Relaxed structures: CdF2

In CdF2, one Cd atom in 8 was replaced by Zn, Ga or In. All runs used one cell of 24 atoms, in which the atoms and the lattice relaxed.

CdF2 (P42/mnm), relaxed in r2SCAN:
{"group": "P4_2/mnm", "cell": {"a": 5.103, "c": 3.516}, "sites": [["Cd", "2a", 0, 0, 0], ["F", "4g", 0.1933, 0.1933, 0.5]]}

CdF2 (P42/mnm), relaxed in r2SCAN+SOC:
{"group": "P4_2/mnm", "cell": {"a": 5.102, "c": 3.516}, "sites": [["Cd", "2a", 0, 0, 0], ["F", "4g", 0.1933, 0.1933, 0.5]]}

Zn substituting for Cd in CdF2 (P42/mnm), 1 in 8, relaxed in r2SCAN:
{"group": "Immm", "cell": {"a": 7.148, "b": 7.156, "c": 13.845}, "sites": [["Cd", "2c", 0, 0, 0.5], ["Cd", "4i", 0, 0, 0.2436], ["Cd", "4j", 0, 0.5, 0.1218], ["Cd", "4j", 0, 0.5, 0.376], ["F", "4g", 0, 0.2906, 0], ["F", "4h", 0, 0.3042, 0.5], ["F", "8l", 0, 0.3071, 0.25], ["F", "8m", 0.1864, 0, 0.1124], ["F", "8m", 0.1931, 0, 0.372], ["Zn", "2a", 0, 0, 0]]}

Zn substituting for Cd in CdF2 (P42/mnm), 1 in 8, relaxed in PBEsol:
{"group": "Immm", "cell": {"a": 7.159, "b": 7.166, "c": 13.796}, "sites": [["Cd", "2c", 0, 0, 0.5], ["Cd", "4i", 0, 0, 0.2438], ["Cd", "4j", 0, 0.5, 0.1219], ["Cd", "4j", 0, 0.5, 0.376], ["F", "4g", 0, 0.2915, 0], ["F", "4h", 0, 0.3043, 0.5], ["F", "8l", 0, 0.3072, 0.2501], ["F", "8m", 0.1862, 0, 0.1127], ["F", "8m", 0.1931, 0, 0.3721], ["Zn", "2a", 0, 0, 0]]}

Zn substituting for Cd in CdF2 (P42/mnm), 1 in 8, relaxed in r2SCAN+SOC:
{"group": "Immm", "cell": {"a": 7.148, "b": 7.155, "c": 13.844}, "sites": [["Cd", "2c", 0, 0, 0.5], ["Cd", "4i", 0, 0, 0.2436], ["Cd", "4j", 0, 0.5, 0.1218], ["Cd", "4j", 0, 0.5, 0.376], ["F", "4g", 0, 0.2905, 0], ["F", "4h", 0, 0.3042, 0.5], ["F", "8l", 0, 0.3071, 0.25], ["F", "8m", 0.1864, 0, 0.1124], ["F", "8m", 0.1931, 0, 0.372], ["Zn", "2a", 0, 0, 0]]}

Ga substituting for Cd in CdF2 (P42/mnm), 1 in 8, relaxed in r2SCAN:
{"group": "Immm", "cell": {"a": 7.168, "b": 7.199, "c": 13.861}, "sites": [["Cd", "2c", 0, 0, 0.5], ["Cd", "4i", 0, 0, 0.246], ["Cd", "4j", 0, 0.5, 0.124], ["Cd", "4j", 0, 0.5, 0.3782], ["F", "4e", 0.2297, 0.5, 0.5], ["F", "4f", 0.1945, 0.5, 0], ["F", "8l", 0, 0.1784, 0.1031], ["F", "8l", 0, 0.1966, 0.3732], ["F", "8m", 0.1942, 0.5, 0.2495], ["Ga", "2a", 0, 0, 0]]}

Ga substituting for Cd in CdF2 (P42/mnm), 1 in 8, relaxed in PBEsol:
{"group": "Immm", "cell": {"a": 7.177, "b": 7.218, "c": 13.808}, "sites": [["Cd", "2c", 0, 0, 0.5], ["Cd", "4i", 0, 0, 0.2465], ["Cd", "4j", 0, 0.5, 0.1239], ["Cd", "4j", 0, 0.5, 0.3779], ["F", "4e", 0.2282, 0.5, 0.5], ["F", "4f", 0.1946, 0.5, 0], ["F", "8l", 0, 0.1785, 0.1043], ["F", "8l", 0, 0.1972, 0.3734], ["F", "8m", 0.1944, 0.5, 0.2491], ["Ga", "2a", 0, 0, 0]]}

Ga substituting for Cd in CdF2 (P42/mnm), 1 in 8, relaxed in r2SCAN+SOC:
{"group": "Immm", "cell": {"a": 7.169, "b": 7.199, "c": 13.857}, "sites": [["Cd", "2c", 0, 0, 0.5], ["Cd", "4i", 0, 0, 0.246], ["Cd", "4j", 0, 0.5, 0.124], ["Cd", "4j", 0, 0.5, 0.3782], ["F", "4e", 0.2298, 0.5, 0.5], ["F", "4f", 0.1945, 0.5, 0], ["F", "8l", 0, 0.1783, 0.1031], ["F", "8l", 0, 0.1966, 0.3731], ["F", "8m", 0.1942, 0.5, 0.2495], ["Ga", "2a", 0, 0, 0]]}

In substituting for Cd in CdF2 (P42/mnm), 1 in 8, relaxed in r2SCAN:
{"group": "Immm", "cell": {"a": 7.213, "b": 7.255, "c": 14.089}, "sites": [["Cd", "2c", 0, 0, 0.5], ["Cd", "4i", 0, 0, 0.2516], ["Cd", "4j", 0, 0.5, 0.1245], ["Cd", "4j", 0, 0.5, 0.3742], ["F", "4e", 0.2058, 0.5, 0.5], ["F", "4f", 0.193, 0.5, 0], ["F", "8l", 0, 0.1866, 0.1167], ["F", "8l", 0, 0.1961, 0.3754], ["F", "8m", 0.1944, 0.5, 0.2488], ["In", "2a", 0, 0, 0]]}

In substituting for Cd in CdF2 (P42/mnm), 1 in 8, relaxed in PBEsol:
{"group": "Immm", "cell": {"a": 7.222, "b": 7.269, "c": 14.03}, "sites": [["Cd", "2c", 0, 0, 0.5], ["Cd", "4i", 0, 0, 0.2519], ["Cd", "4j", 0, 0.5, 0.1244], ["Cd", "4j", 0, 0.5, 0.374], ["F", "4e", 0.2051, 0.5, 0.5], ["F", "4f", 0.1932, 0.5, 0], ["F", "8l", 0, 0.1868, 0.1175], ["F", "8l", 0, 0.1964, 0.3755], ["F", "8m", 0.1945, 0.5, 0.2486], ["In", "2a", 0, 0, 0]]}

In substituting for Cd in CdF2 (P42/mnm), 1 in 8, relaxed in r2SCAN+SOC:
{"group": "Immm", "cell": {"a": 7.212, "b": 7.255, "c": 14.087}, "sites": [["Cd", "2c", 0, 0, 0.5], ["Cd", "4i", 0, 0, 0.2516], ["Cd", "4j", 0, 0.5, 0.1245], ["Cd", "4j", 0, 0.5, 0.3742], ["F", "4e", 0.2058, 0.5, 0.5], ["F", "4f", 0.193, 0.5, 0], ["F", "8l", 0, 0.1865, 0.1167], ["F", "8l", 0, 0.1961, 0.3754], ["F", "8m", 0.1944, 0.5, 0.2488], ["In", "2a", 0, 0, 0]]}
